Computed properties of YAl4N5 (Immm)

This crystal was modelled from YSc4N5 (Immm; itself made from ScN by substitution) by replacing Sc by Al.

Method
Quantum ESPRESSO relaxed the cell in PBE, with GBRV 1.5 ultrasoft PBE pseudopotentials, cutoffs of 50 Ry for the orbitals and 400 Ry for the density, and Gaussian smearing of 0.02 eV. A copy was also relaxed with the machine-learned potential MACE-MPA-0+D3(BJ).

Computing times, on virtual CPUs of a shared server
Method | k-points | One run
PBE (Quantum ESPRESSO) | 8×8×8 | 97 s on 6 CPUs
MACE-MPA-0+D3(BJ) | n/a | under 1 s on 1 CPU
One run is the wall time to compute the 10-atom cell from scratch, at fixed geometry with those k-points, plus any analysis of its bands, orbitals and charges, which differs between methods.

A machine-learned potential finds that this structure, once disturbed, distorts and gains at least 175 meV per atom.

Structure
The crystal is orthorhombic (Immm). Its primitive cell in POSCAR format:
YAl4N5
1.0
0 -2.9726 0
4.4371 0 0
-2.2185 -1.4863 7.5174
N Al Y
5 4 1
Direct
0.617 0.883 0.7659
0 0.5 0
0.383 0.117 0.2341
0.8013 0.6987 0.3973
0.1987 0.3013 0.6027
0.6071 0.3929 0.7858
0.3929 0.6071 0.2142
0.7956 0.2044 0.4088
0.2044 0.7956 0.5912
0 0 0

Stability
At 0 K, MACE-MPA-0+D3(BJ) finds it unstable, with imaginary vibration at the zone centre (down to 237i cm⁻¹).

Properties
Band gap (eV): PBE gives 1.61
Formation energy (eV/atom): PBE gives −1.088, MACE-MPA-0+D3(BJ) gives −1.288
Volume per atom (Å³): PBE gives 9.92, MACE-MPA-0+D3(BJ) gives 9.69
Bulk modulus (GPa): MACE-MPA-0+D3(BJ) gives 225
Harmonic-mean electron mass (m_e): PBE gives 0.467

In PBE the gap is indirect; the valence edge is mainly N p; the conduction edge is mainly Y d.